Monoclinic NbZr2Te3SSe2 from first principles

NbZr2Te3SSe2 was modelled from NbSn2S4Se2 (C2/m; itself made from SnS2 by substitution) by replacing 75% of the S by Te in an ordered pattern, then replacing Sn by Zr.

How was it computed?
The geometry is from r2SCAN+D3(BJ) (500 eV cutoff) under symmetry constraints. Values from the hybrid HSE06+D3(BJ) follow a separate relaxation.

Computing times, on virtual CPUs of a shared AMD EPYC server
Method | k-points | One run
r2SCAN+D3(BJ) | 8×8×3 | 2.9 min on 1 CPU
HSE06+D3(BJ) | 8×8×3 | 1.8 min on 8 CPUs
PBEsol+DMFT (w2dynamics) | 10×10×4 | not given
One run is the wall time to compute the 9-atom cell from scratch, at fixed geometry with those k-points, plus any analysis of its bands, orbitals and charges, which differs between methods. DMFT's k-points and times are for primitive cells, which can have fewer atoms, and one run covers its bands and all the iterations of its loop.

The formation energy's elemental references include the S8 molecule. HSE06+D3(BJ): In tests on layered crystals, this functional made a layer's own lattice about 1% too small, and put the layers about 3% too close. HSE06+D3(BJ) tends to make a metal's bands too wide and its moments too large, so a GGA is often nearer to measurement. The density of states is a broadened average over interpolated bands, and can be 20% or more from the value at the Fermi level itself.

Where are the atoms?
{"space_group": "Cm (No. 8)", "abc_angstrom": [14.392, 3.747, 9.439], "angles": [90, 109.84, 90], "sites": [["Te", "2a", 0.6485, 0, 0.5182], ["S", "2a", 0.3768, 0, 0.4697], ["Te", "2a", 0.6755, 0, 0.1441], ["Te", "2a", 0.318, 0, 0.8676], ["Se", "2a", 0.9713, 0, 0.2068], ["Se", "2a", 0.0194, 0, 0.7829], ["Nb", "2a", 0.9962, 0, 0.4944], ["Zr", "2a", 0.6576, 0, 0.8293], ["Zr", "2a", 0.3367, 0, 0.187]]}

What does the calculation predict?
Property | Method and value
Formation energy (eV/atom) | r2SCAN+D3(BJ) gives −1.130, HSE06+D3(BJ) gives −1.104
Volume per atom (Å³) | r2SCAN+D3(BJ) gives 26.60, HSE06+D3(BJ) gives 24.13
Bulk modulus (GPa) | r2SCAN+D3(BJ) gives 31
Density of states at E_F (states/eV per atom) | r2SCAN+D3(BJ) gives 0.42, HSE06+D3(BJ) gives 0.31

It has no band gap in r2SCAN+D3(BJ), and the states at the Fermi level are mainly Nb d and Zr d. It has none in HSE06+D3(BJ) either. Dynamical mean-field theory (PBEsol+DMFT in w2dynamics; U = 3 eV and J = 0.48 eV on Nb d; a static U of 3 eV on S p and 3 eV on Se p and 2 eV on Te p) describes the paramagnet at 600 K. Such results depend on U and J, and some true Mott insulators stay metals. The paramagnet is a Fermi liquid. It has a mass enhancement of 1.1 and no large unscreened d moment.

What is known of its stability?
At 0 K, rVV10 in a DFT program finds no imaginary vibration at the zone centre.